Relaxed structures: KPbIrH6

In KPbIrH6, every K atom was replaced by Rb or Ag. Each began in the structure of KPbIrH6, and the atoms and the lattice relaxed within its symmetry.

AgPbIrH6 (P3m1), unstable to distortion according to a learned potential, relaxed in PBEsol:
{"group": "P3m1", "cell": {"a": 4.975, "c": 4.634}, "sites": [["Ag", "1a", 0, 0, 0.2753], ["H", "3d", 0.0364, 0.5182, 0.07], ["H", "3d", 0.1836, 0.3673, 0.5349], ["Ir", "1b", "1/3", "2/3", 0.2966], ["Pb", "1c", "2/3", "1/3", 0.6028]]}

RbPbIrH6 (P3m1), held on the lattice of KPbIrH6, relaxed in r2SCAN:
{"group": "P3m1", "cell": {"a": 5.105, "c": 5.273}, "sites": [["H", "3d", 0.0354, 0.5177, 0.171], ["H", "3d", 0.1761, 0.3523, 0.5375], ["Ir", "1b", "1/3", "2/3", 0.3676], ["Pb", "1c", "2/3", "1/3", 0.5207], ["Rb", "1a", 0, 0, 0.9755]]}

RbPbIrH6 (P3m1), held on the lattice of KPbIrH6, relaxed in PBEsol:
{"group": "P3m1", "cell": {"a": 5.046, "c": 5.24}, "sites": [["H", "3d", 0.035, 0.5175, 0.168], ["H", "3d", 0.1715, 0.3431, 0.5362], ["Ir", "1b", "1/3", "2/3", 0.3686], ["Pb", "1c", "2/3", "1/3", 0.5292], ["Rb", "1a", 0, 0, 0.9791]]}
